Trigonal Y2ZnGa3 from first principles

The starting structure is a calculated one, made by putting other elements into a structure from the Materials Project or the Crystallography Open Database and relaxing it with the learned potential PET-OMat.

Our DFT code relaxed the cell in r2SCAN, with our DFT code's soft PAW datasets, plane waves to 500 eV, Gaussian smearing of 0.1 eV. A copy was also relaxed with PBEsol (our DFT code) and the machine-learned potential PET-MAD-S 1.6.

Computing times, on virtual CPUs of a shared AMD EPYC server
Method | k-points | One run
r2SCAN (our DFT code) | 10×10×5 | 51 s on 1 CPU
r2SCAN (GPAW) | 10×10×5 | not given
PBEsol (our DFT code) | 10×10×5 | 28 s on 1 CPU
r2SCAN (our DFT code, second run) | 10×10×5 | 37 s on 1 CPU
HSE06 (our DFT code) | 10×10×5 | 56 s on 8 CPUs
PET-MAD-S 1.6 | n/a | under 1 s on 1 CPU
One run is the wall time to compute the 6-atom cell from scratch, at fixed geometry with those k-points, plus any analysis of its bands, orbitals and charges, which differs between methods.

The density of states is a broadened average over interpolated bands, and can be 20% or more from the value at the Fermi level itself.

The crystal is trigonal (P3m1). Its primitive cell in extended XYZ format, in Å:
6
Lattice="4.3353 0 0 -2.1677 3.7545 0 0 0 7.4195" pbc="T T T"
Zn 0 2.503 1.724
Ga 0 2.503 5.717
Ga 2.168 1.251 1.877
Ga 2.168 1.251 5.384
Y 0 0 0.009
Y 0 0 3.633

Formation energy (eV/atom): r2SCAN gives −0.702, PBEsol gives −0.665, PET-MAD-S 1.6 gives −0.728
Volume per atom (Å³): r2SCAN gives 20.13, PBEsol gives 19.44, PET-MAD-S 1.6 gives 20.20
Bulk modulus (GPa): PBEsol gives 81, PET-MAD-S 1.6 gives 70
Density of states at E_F (states/eV per atom): r2SCAN gives 0.46, PBEsol gives 0.48
Shear modulus (GPa): PBEsol gives 56, PET-MAD-S 1.6 gives 47
Debye temperature from elasticity (K): PBEsol gives 362, PET-MAD-S 1.6 gives 332
Highest phonon at Γ (cm⁻¹): PBEsol gives 229, PET-MAD-S 1.6 gives 224

It has no band gap in r2SCAN, and the states at the Fermi level are mainly Y d and Ga p. It has none in HSE06 either.

At 0 K, PBEsol finds no imaginary vibration at the zone centre.